Relaxed structures: Ge3Si7C2

In Ge3Si7C2, one Ge atom in 12 (next to 1 Ge and 3 Si) was replaced by In or Sb. All runs used one cell of 48 atoms, in which the atoms and the lattice relaxed.

Ge3Si7C2 (P3m1), relaxed in r2SCAN:
{"group": "P3m1", "cell": {"a": 3.634, "c": 18.195}, "sites": [["C", "1a", 0, 0, 0.0424], ["C", "1c", "2/3", "1/3", 0.1777], ["Ge", "1c", "2/3", "1/3", 0.0088], ["Ge", "1c", "2/3", "1/3", 0.6423], ["Ge", "1c", "2/3", "1/3", 0.874], ["Si", "1a", 0, 0, 0.1464], ["Si", "1a", 0, 0, 0.334], ["Si", "1a", 0, 0, 0.4629], ["Si", "1a", 0, 0, 0.6941], ["Si", "1a", 0, 0, 0.8227], ["Si", "1c", "2/3", "1/3", 0.2835], ["Si", "1c", "2/3", "1/3", 0.5114]]}

Ge3Si7C2 (P3m1), relaxed in PBEsol:
{"group": "P3m1", "cell": {"a": 3.616, "c": 18.194}, "sites": [["C", "1b", "1/3", "2/3", 0.043], ["C", "1c", "2/3", "1/3", 0.1764], ["Ge", "1c", "2/3", "1/3", 0.0112], ["Ge", "1c", "2/3", "1/3", 0.6415], ["Ge", "1c", "2/3", "1/3", 0.876], ["Si", "1b", "1/3", "2/3", 0.1471], ["Si", "1b", "1/3", "2/3", 0.333], ["Si", "1b", "1/3", "2/3", 0.4615], ["Si", "1b", "1/3", "2/3", 0.6948], ["Si", "1b", "1/3", "2/3", 0.8228], ["Si", "1c", "2/3", "1/3", 0.2817], ["Si", "1c", "2/3", "1/3", 0.5109]]}

In substituting for Ge (next to 1 Ge and 3 Si) in Ge3Si7C2 (P3m1), 1 in 12, relaxed in r2SCAN:
{"group": "P3m1", "cell": {"a": 7.268, "c": 18.363}, "sites": [["C", "1a", 0, 0, 0.8206], ["C", "1c", "2/3", "1/3", 0.9563], ["C", "3d", 0.0005, 0.5003, 0.8205], ["C", "3d", 0.1681, 0.3362, 0.9542], ["Ge", "1a", 0, 0, 0.3575], ["Ge", "1a", 0, 0, 0.9859], ["Ge", "3d", 0.0007, 0.5003, 0.1253], ["Ge", "3d", 0.0026, 0.5013, 0.9892], ["Ge", "3d", 0.5017, 0.0033, 0.3609], ["In", "1a", 0, 0, 0.1226], ["Si", "1a", 0, 0, 0.4881], ["Si", "1a", 0, 0, 0.7158], ["Si", "1c", "2/3", "1/3", 0.1777], ["Si", "1c", "2/3", "1/3", 0.3064], ["Si", "1c", "2/3", "1/3", 0.5389], ["Si", "1c", "2/3", "1/3", 0.6661], ["Si", "1c", "2/3", "1/3", 0.8525], ["Si", "3d", 0.0001, 0.5, 0.7157], ["Si", "3d", 0.1661, 0.3322, 0.5375], ["Si", "3d", 0.1665, 0.3329, 0.6654], ["Si", "3d", 0.168, 0.336, 0.8514], ["Si", "3d", 0.1692, 0.3385, 0.3095], ["Si", "3d", 0.1744, 0.3489, 0.1838], ["Si", "3d", 0.5005, 0.001, 0.4904]]}

In substituting for Ge (next to 1 Ge and 3 Si) in Ge3Si7C2 (P3m1), 1 in 12, relaxed in PBEsol:
{"group": "P3m1", "cell": {"a": 7.226, "c": 18.371}, "sites": [["C", "1a", 0, 0, 0.8219], ["C", "1c", "2/3", "1/3", 0.9553], ["C", "3d", 0.0005, 0.5002, 0.8218], ["C", "3d", 0.1676, 0.3353, 0.9535], ["Ge", "1a", 0, 0, 0.3573], ["Ge", "1a", 0, 0, 0.9838], ["Ge", "3d", 0.002, 0.501, 0.9861], ["Ge", "3d", 0.5005, 0.001, 0.1226], ["Ge", "3d", 0.5022, 0.0043, 0.3622], ["In", "1a", 0, 0, 0.1211], ["Si", "1a", 0, 0, 0.4876], ["Si", "1a", 0, 0, 0.7177], ["Si", "1c", "2/3", "1/3", 0.178], ["Si", "1c", "2/3", "1/3", 0.3059], ["Si", "1c", "2/3", "1/3", 0.5406], ["Si", "1c", "2/3", "1/3", 0.6673], ["Si", "1c", "2/3", "1/3", 0.8515], ["Si", "3d", 0.0004, 0.5002, 0.7174], ["Si", "3d", 0.1656, 0.3312, 0.5389], ["Si", "3d", 0.1664, 0.3327, 0.6663], ["Si", "3d", 0.1677, 0.3354, 0.8506], ["Si", "3d", 0.1701, 0.3402, 0.3093], ["Si", "3d", 0.1761, 0.3522, 0.1839], ["Si", "3d", 0.5005, 0.0011, 0.4913]]}

Sb substituting for Ge (next to 1 Ge and 3 Si) in Ge3Si7C2 (P3m1), 1 in 12, relaxed in r2SCAN:
{"group": "P3m1", "cell": {"a": 7.315, "c": 18.217}, "sites": [["C", "1a", 0, 0, 0.8237], ["C", "1c", "2/3", "1/3", 0.9569], ["C", "3d", 0.0058, 0.5029, 0.8216], ["C", "3d", 0.1708, 0.3416, 0.9558], ["Ge", "1a", 0, 0, 0.3578], ["Ge", "1a", 0, 0, 0.9761], ["Ge", "3d", 0.0027, 0.5014, 0.9884], ["Ge", "3d", 0.5011, 0.0022, 0.3598], ["Ge", "3d", 0.5012, 0.0024, 0.1246], ["Sb", "1a", 0, 0, 0.1233], ["Si", "1a", 0, 0, 0.4892], ["Si", "1a", 0, 0, 0.718], ["Si", "1c", "2/3", "1/3", 0.178], ["Si", "1c", "2/3", "1/3", 0.307], ["Si", "1c", "2/3", "1/3", 0.5389], ["Si", "1c", "2/3", "1/3", 0.6678], ["Si", "1c", "2/3", "1/3", 0.8525], ["Si", "3d", 0.0012, 0.5006, 0.716], ["Si", "3d", 0.1659, 0.3317, 0.6667], ["Si", "3d", 0.1662, 0.3324, 0.5377], ["Si", "3d", 0.1679, 0.3357, 0.3094], ["Si", "3d", 0.1716, 0.3432, 0.8516], ["Si", "3d", 0.176, 0.352, 0.1812], ["Si", "3d", 0.5004, 0.0007, 0.4908]]}

Sb substituting for Ge (next to 1 Ge and 3 Si) in Ge3Si7C2 (P3m1), 1 in 12, relaxed in PBEsol:
{"group": "P3m1", "cell": {"a": 7.285, "c": 18.197}, "sites": [["C", "1a", 0, 0, 0.8254], ["C", "1c", "2/3", "1/3", 0.9563], ["C", "3d", 0.0052, 0.5026, 0.8226], ["C", "3d", 0.1704, 0.3408, 0.9554], ["Ge", "1a", 0, 0, 0.3578], ["Ge", "1a", 0, 0, 0.9739], ["Ge", "3d", 0.0019, 0.501, 0.9864], ["Ge", "3d", 0.5012, 0.0024, 0.3606], ["Ge", "3d", 0.5016, 0.0032, 0.1228], ["Sb", "1a", 0, 0, 0.122], ["Si", "1a", 0, 0, 0.489], ["Si", "1a", 0, 0, 0.72], ["Si", "1c", "2/3", "1/3", 0.1779], ["Si", "1c", "2/3", "1/3", 0.3065], ["Si", "1c", "2/3", "1/3", 0.5401], ["Si", "1c", "2/3", "1/3", 0.6686], ["Si", "1c", "2/3", "1/3", 0.8516], ["Si", "3d", 0.0013, 0.5007, 0.7175], ["Si", "3d", 0.1656, 0.3312, 0.6675], ["Si", "3d", 0.1659, 0.3318, 0.5388], ["Si", "3d", 0.1682, 0.3364, 0.3087], ["Si", "3d", 0.1714, 0.3429, 0.8511], ["Si", "3d", 0.1766, 0.3531, 0.1808], ["Si", "3d", 0.5003, 0.0006, 0.4913]]}
